GePb4C4Sn (Imm2)

GePb4C4Sn was modelled from GeSi4C4Sn (Imm2; itself made from SiC by substitution) by replacing Si by Pb.

PBEsol: plane-wave DFT (VASP), gave the structure
MACE-MPA-0: machine-learned potential, relaxed for itself

Computing times, on virtual CPUs of a shared server
Method | k-points | One run
PBEsol (VASP) | 8×8×8 | 2.6 min on 8 CPUs
MACE-MPA-0 | n/a | under 1 s on 1 CPU
One run is the wall time to compute the 10-atom cell from scratch, at fixed geometry with those k-points, plus any analysis of its bands, orbitals and charges, which differs between methods.

The density of states is a broadened average over interpolated bands, and can be 20% or more from the value at the Fermi level itself. The formation energy's elemental references include diamond-cubic C.

Orthorhombic, Imm2 (No. 44), with a = 3.758 Å, b = 3.767 Å, c = 28.568 Å
C 2a (0, 0, 0.3819), 2a (0, 0, 0.7994), 2a (0, 0, 0.2067), 2a (0, 0, 0.6137)
Pb 2b (1/2, 0, 0.2526), 2b (0, 1/2, 0.1607), 2b (1/2, 0, 0.0675), 2b (1/2, 0, 0.4291)
Ge 2a (0, 0, 0.9981)
Sn 2b (0, 1/2, 0.3403)

Method | Formation energy (eV/atom) | Volume per atom (Å³) | Bulk modulus (GPa) | Density of states at E_F (states/eV per atom)
PBEsol | 1.172 | 20.22 | n/a | 0.16
MACE-MPA-0 | 1.088 | 20.39 | 72 | n/a

It has no band gap in PBEsol.

At 0 K, MACE-MPA-0 finds no imaginary vibration in a supercell of 40 atoms. In PBEsol it is unstable against its elements.